Relaxed structures: YScIn2N4

In YScIn2N4, a fraction x of the In atoms was replaced by Al. Every composition used one cell of 8 atoms with 2 of these sites, and the atoms and the lattice relaxed.

YScAlInN4 (Pmm2), unstable to distortion according to a learned potential, relaxed in PBE (Quantum ESPRESSO):
{"group": "Pmm2", "cell": {"a": 3.274, "b": 4.615, "c": 6.476}, "sites": [["Al", "1a", 0, 0, 0.9806], ["In", "1d", 0.5, 0.5, 0.7445], ["N", "1b", 0, 0.5, 0.4983], ["N", "1b", 0, 0.5, 0.9881], ["N", "1c", 0.5, 0, 0.2679], ["N", "1c", 0.5, 0, 0.79], ["Sc", "1a", 0, 0, 0.4944], ["Y", "1d", 0.5, 0.5, 0.2363]]}
